Relaxed structures: Ti2NbCo3

Films of Ti2NbCo3 with (001) faces were cut to different thicknesses. Each has the bulk's composition, and bare surfaces. Indices refer to the conventional cell of the ordered crystal (Imma). On the cubic axes of the simpler crystal in which Ti and Nb aren't told apart, (001) is of the type {110}. The in-plane lattice was held at the bulk's, and all atoms relaxed.

Ti2NbCo3 (Imma), relaxed in PBEsol:
{"group": "Imma", "cell": {"a": 4.051, "b": 6.505, "c": 11.71}, "sites": [["Co", "4a", 0, 0, 0], ["Co", "8h", 0, 0.0393, 0.335], ["Nb", "4e", 0, 0.25, 0.8213], ["Ti", "4e", 0, 0.25, 0.1583], ["Ti", "4e", 0, 0.25, 0.5214]]}

The (001) surface of Ti2NbCo3 (Imma), 5.9 Å film, relaxed in r2SCAN:
12
Lattice="6.5705 0 0 0 4.0688 0 0 0 17.1815" pbc="T T F"
Ti 1.643 2.034 6.471
Nb 4.928 2.034 6.486
Co 3.354 0 6.814
Co 6.502 0 6.814
Ti 1.643 0 8.546
Ti 4.928 0 8.635
Co 0 2.034 8.591
Co 3.285 2.034 8.591
Co 0.068 0 10.368
Co 3.217 0 10.368
Nb 1.643 2.034 10.696
Ti 4.928 2.034 10.71

The (001) surface of Ti2NbCo3 (Imma), 5.9 Å film, relaxed in PBEsol:
12
Lattice="6.5048 0 0 0 4.0508 0 0 0 17.1815" pbc="T T F"
Ti 1.626 2.025 6.5
Nb 4.879 2.025 6.515
Co 3.308 0 6.813
Co 6.449 0 6.813
Ti 1.626 0 8.551
Ti 4.879 0 8.631
Co 0 2.025 8.591
Co 3.252 2.025 8.591
Co 0.056 0 10.369
Co 3.197 0 10.369
Nb 1.626 2.025 10.667
Ti 4.879 2.025 10.681

The (001) surface of Ti2NbCo3 (Imma), 11.7 Å film, relaxed in r2SCAN:
24
Lattice="6.5705 0 0 0 4.0688 0 0 0 23.0334" pbc="T T F"
Nb 4.928 2.034 6.37
Ti 1.643 2.034 6.626
Co 0.034 0 6.782
Co 3.252 0 6.782
Ti 4.928 0 8.466
Co 3.481 2.034 8.505
Co 6.375 2.034 8.505
Ti 1.643 0 8.718
Co 3.52 0 10.523
Co 6.336 0 10.523
Ti 4.928 2.034 10.496
Nb 1.643 2.034 10.612
Nb 1.643 0 12.421
Ti 4.928 0 12.537
Co 3.52 2.034 12.511
Co 6.336 2.034 12.511
Ti 1.643 2.034 14.315
Co 3.481 0 14.528
Co 6.375 0 14.528
Ti 4.928 2.034 14.567
Co 0.034 2.034 16.252
Co 3.252 2.034 16.252
Ti 1.643 0 16.407
Nb 4.928 0 16.663

The (001) surface of Ti2NbCo3 (Imma), 11.7 Å film, relaxed in PBEsol:
24
Lattice="6.5048 0 0 0 4.0508 0 0 0 23.0334" pbc="T T F"
Nb 4.879 2.025 6.405
Ti 1.626 2.025 6.66
Co 0.029 0 6.791
Co 3.223 0 6.791
Ti 4.879 0 8.483
Co 3.428 2.025 8.505
Co 6.329 2.025 8.505
Ti 1.626 0 8.727
Co 3.478 0 10.526
Co 6.279 0 10.526
Ti 4.879 2.025 10.5
Nb 1.626 2.025 10.613
Nb 1.626 0 12.421
Ti 4.879 0 12.534
Co 3.478 2.025 12.508
Co 6.279 2.025 12.508
Ti 1.626 2.025 14.307
Co 3.428 0 14.528
Co 6.329 0 14.528
Ti 4.879 2.025 14.551
Co 0.029 2.025 16.242
Co 3.223 2.025 16.242
Ti 1.626 0 16.373
Nb 4.879 0 16.628

The (001) surface of Ti2NbCo3 (Imma), 17.6 Å film, relaxed in r2SCAN:
36
Lattice="6.5705 0 0 0 4.0688 0 0 0 28.8853" pbc="T T F"
Nb 4.928 2.034 6.357
Ti 1.643 2.034 6.659
Co 0.023 0 6.77
Co 3.262 0 6.77
Ti 4.928 0 8.461
Co 3.508 2.034 8.492
Co 6.348 2.034 8.492
Ti 1.643 0 8.713
Co 3.544 0 10.523
Co 6.312 0 10.523
Nb 1.643 2.034 10.537
Ti 4.928 2.034 10.51
Nb 1.643 0 12.284
Co 3.526 2.034 12.518
Co 6.33 2.034 12.518
Ti 4.928 0 12.603
Ti 1.643 2.034 14.183
Co 0 0 14.443
Co 3.285 0 14.443
Ti 4.928 2.034 14.702
Ti 1.643 0 16.282
Co 0.241 2.034 16.367
Co 3.044 2.034 16.367
Nb 4.928 0 16.602
Nb 4.928 2.034 18.348
Co 0.258 0 18.362
Co 3.027 0 18.362
Ti 1.643 2.034 18.375
Ti 4.928 0 20.172
Ti 1.643 0 20.424
Co 0.223 2.034 20.394
Co 3.063 2.034 20.394
Co 3.308 0 22.116
Co 6.548 0 22.116
Ti 4.928 2.034 22.227
Nb 1.643 2.034 22.529

The (001) surface of Ti2NbCo3 (Imma), 17.6 Å film, relaxed in PBEsol:
36
Lattice="6.5048 0 0 0 4.0508 0 0 0 28.8853" pbc="T T F"
Nb 4.879 2.025 6.394
Ti 1.626 2.025 6.7
Co 0.017 0 6.784
Co 3.236 0 6.784
Ti 4.879 0 8.486
Co 3.462 2.025 8.501
Co 6.295 2.025 8.501
Ti 1.626 0 8.73
Co 3.503 0 10.533
Co 6.254 0 10.533
Nb 1.626 2.025 10.545
Ti 4.879 2.025 10.523
Nb 1.626 0 12.298
Co 3.485 2.025 12.523
Co 6.272 2.025 12.523
Ti 4.879 0 12.605
Ti 1.626 2.025 14.194
Co 0 0 14.443
Co 3.252 0 14.443
Ti 4.879 2.025 14.691
Ti 1.626 0 16.28
Co 0.233 2.025 16.362
Co 3.02 2.025 16.362
Nb 4.879 0 16.587
Nb 4.879 2.025 18.34
Co 0.25 0 18.352
Co 3.002 0 18.352
Ti 1.626 2.025 18.362
Ti 4.879 0 20.155
Ti 1.626 0 20.4
Co 0.21 2.025 20.385
Co 3.042 2.025 20.385
Co 3.269 0 22.102
Co 6.488 0 22.102
Ti 4.879 2.025 22.185
Nb 1.626 2.025 22.491
